Relaxed structures: CoCrO4

Shear strain was applied to CoCrO4 between [001] and [100]. The strain is the decrease of the right angle between them, in hundredths of a radian. Indices refer to the conventional cell of the ordered crystal (Pnma). Only the atoms relaxed in the strained cells.

CoCrO4 (Pnma), spin-polarized, unstable to distortion according to a learned potential, relaxed in PBEsol (VASP):
{"group": "Pnma", "cell": {"a": 9.865, "b": 5.559, "c": 4.526}, "sites": [["Co", "4c", 0.2393, 0.25, 0.0349], ["Cr", "4c", 0.0857, 0.75, 0.1237], ["O", "4c", 0.0797, 0.25, 0.8134], ["O", "4c", 0.1064, 0.75, 0.7641], ["O", "8d", 0.1717, 0.5067, 0.2709]]}

CoCrO4 (Pnma), spin-polarized, unstable to distortion according to a learned potential, relaxed in revTPSS (VASP) (doubtful):
{"group": "Pnma", "cell": {"a": 10.005, "b": 5.585, "c": 4.584}, "sites": [["Co", "4c", 0.2388, 0.25, 0.0317], ["Cr", "4c", 0.0856, 0.75, 0.1175], ["O", "4c", 0.0787, 0.25, 0.8114], ["O", "4c", 0.1063, 0.75, 0.7584], ["O", "8d", 0.1722, 0.5082, 0.2685]]}

CoCrO4 (Pnma), +1.5% shear strain between [001] and [100], spin-polarized, relaxed in PBEsol (VASP):
{"group": "P2_1/m", "cell": {"a": 4.524, "b": 5.56, "c": 9.872, "beta": 90.86}, "sites": [["Co", "2e", 0.0347, 0.25, 0.7614], ["Co", "2e", 0.4651, 0.25, 0.2604], ["Cr", "2e", 0.1273, 0.75, 0.9152], ["Cr", "2e", 0.3789, 0.75, 0.4135], ["O", "2e", 0.1894, 0.75, 0.081], ["O", "2e", 0.2328, 0.25, 0.1062], ["O", "2e", 0.2623, 0.25, 0.6075], ["O", "2e", 0.3149, 0.75, 0.5783], ["O", "4f", 0.2299, 0.5066, 0.3275], ["O", "4f", 0.2717, 0.5068, 0.8293]]}

CoCrO4 (Pnma), +3% shear strain between [001] and [100], spin-polarized, relaxed in PBEsol (VASP):
{"group": "P2_1/m", "cell": {"a": 4.524, "b": 5.56, "c": 9.873, "beta": 91.72}, "sites": [["Co", "2e", 0.0346, 0.25, 0.7619], ["Co", "2e", 0.465, 0.25, 0.26], ["Cr", "2e", 0.1303, 0.75, 0.9161], ["Cr", "2e", 0.382, 0.75, 0.4127], ["O", "2e", 0.1914, 0.75, 0.0824], ["O", "2e", 0.2304, 0.25, 0.1055], ["O", "2e", 0.2599, 0.25, 0.6081], ["O", "2e", 0.317, 0.75, 0.577], ["O", "4f", 0.2306, 0.5064, 0.3267], ["O", "4f", 0.2724, 0.507, 0.8303]]}

CoCrO4 (Pnma), +4.5% shear strain between [001] and [100], spin-polarized, relaxed in PBEsol (VASP):
{"group": "P2_1/m", "cell": {"a": 4.525, "b": 5.56, "c": 9.874, "beta": 92.58}, "sites": [["Co", "2e", 0.0343, 0.25, 0.7624], ["Co", "2e", 0.4651, 0.25, 0.2596], ["Cr", "2e", 0.133, 0.75, 0.917], ["Cr", "2e", 0.3853, 0.75, 0.4119], ["O", "2e", 0.1935, 0.75, 0.0837], ["O", "2e", 0.2283, 0.25, 0.1048], ["O", "2e", 0.2572, 0.25, 0.6088], ["O", "2e", 0.319, 0.75, 0.5756], ["O", "4f", 0.2316, 0.5063, 0.3258], ["O", "4f", 0.2729, 0.5071, 0.8312]]}

CoCrO4 (Pnma), +4.5% shear strain between [001] and [100], spin-polarized, relaxed in revTPSS (VASP) (doubtful):
{"group": "P2_1/m", "cell": {"a": 4.582, "b": 5.585, "c": 10.005, "beta": 92.58}, "sites": [["Co", "2e", 0.0318, 0.25, 0.7627], ["Co", "2e", 0.468, 0.25, 0.2599], ["Cr", "2e", 0.1271, 0.75, 0.917], ["Cr", "2e", 0.391, 0.75, 0.4124], ["O", "2e", 0.1954, 0.75, 0.0829], ["O", "2e", 0.2344, 0.25, 0.1042], ["O", "2e", 0.2522, 0.25, 0.6084], ["O", "2e", 0.3164, 0.75, 0.5748], ["O", "4f", 0.2335, 0.5074, 0.3255], ["O", "4f", 0.2716, 0.5088, 0.8306]]}
